Relaxed structures: LaNi2B2C

Films of LaNi2B2C with (100) faces were cut to different thicknesses. Each has the bulk's composition, and bare surfaces. Indices refer to the conventional cell of the ordered crystal (I4/mmm). The in-plane lattice was held at the bulk's, and all atoms relaxed.

The (100) surface of LaNi2B2C (I4/mmm), 3.8 Å film, relaxed in PBEsol (VASP):
12
Lattice="9.7081 0 0 0 3.7503 0 0 0 14.8752" pbc="T T F"
C 0 1.875 6.481
B 1.461 1.875 6.567
La 4.854 1.875 6.642
B 8.247 1.875 6.567
Ni 2.267 0 6.686
Ni 7.441 0 6.686
La 0 0 8.233
Ni 2.587 1.875 8.189
Ni 7.121 1.875 8.189
B 3.393 0 8.309
B 6.315 0 8.309
C 4.854 0 8.394

The (100) surface of LaNi2B2C (I4/mmm), 5.6 Å film, relaxed in PBEsol (VASP):
18
Lattice="9.7081 0 0 0 3.7503 0 0 0 16.7504" pbc="T T F"
C 0 1.875 6.397
B 1.453 1.875 6.564
La 4.854 1.875 6.554
B 8.256 1.875 6.564
Ni 2.285 0 6.714
Ni 7.423 0 6.714
La 0 0 8.375
B 3.359 0 8.375
C 4.854 0 8.375
B 6.349 0 8.375
Ni 2.435 1.875 8.375
Ni 7.273 1.875 8.375
Ni 2.285 0 10.036
Ni 7.423 0 10.036
B 1.453 1.875 10.186
La 4.854 1.875 10.196
B 8.256 1.875 10.186
C 0 1.875 10.353

The (100) surface of LaNi2B2C (I4/mmm), 7.5 Å film, relaxed in PBEsol (VASP):
24
Lattice="9.7081 0 0 0 3.7503 0 0 0 18.6256" pbc="T T F"
C 0 1.875 6.401
La 4.854 1.875 6.529
B 1.454 1.875 6.572
B 8.254 1.875 6.572
Ni 2.267 0 6.722
Ni 7.441 0 6.722
C 4.854 0 8.274
La 0 0 8.364
B 3.358 0 8.371
B 6.35 0 8.371
Ni 2.429 1.875 8.41
Ni 7.279 1.875 8.41
Ni 2.425 0 10.216
Ni 7.283 0 10.216
B 1.496 1.875 10.255
La 4.854 1.875 10.261
B 8.212 1.875 10.255
C 0 1.875 10.352
Ni 2.587 1.875 11.904
Ni 7.121 1.875 11.904
La 0 0 12.097
B 3.4 0 12.054
B 6.308 0 12.054
C 4.854 0 12.225
